Relaxed structures: In3GaP3Sb

In In3GaP3Sb, every Sb atom was replaced by As or Bi. Each began in the structure of In3GaP3Sb, and the atoms and the lattice relaxed within its symmetry.

In3GaP3As (Pmm2), relaxed in PBEsol (VASP):
{"group": "Pmm2", "cell": {"a": 4.105, "b": 8.237, "c": 5.822}, "sites": [["As", "1c", 0.5, 0, 0.7386], ["Ga", "1b", 0, 0.5, 0.9994], ["In", "1a", 0, 0, 0.0115], ["In", "2h", 0.5, 0.2659, 0.4963], ["P", "1d", 0.5, 0.5, 0.7799], ["P", "2g", 0, 0.2666, 0.239]]}

In3GaP3As (Pmm2), held on the lattice of In3GaP3Sb, relaxed in PBEsol (VASP):
{"group": "Pmm2", "cell": {"a": 4.176, "b": 8.422, "c": 5.899}, "sites": [["As", "1c", 0.5, 0, 0.7386], ["Ga", "1b", 0, 0.5, 0.001], ["In", "1a", 0, 0, 0.0104], ["In", "2h", 0.5, 0.2655, 0.4967], ["P", "1d", 0.5, 0.5, 0.7784], ["P", "2g", 0, 0.2662, 0.2391]]}
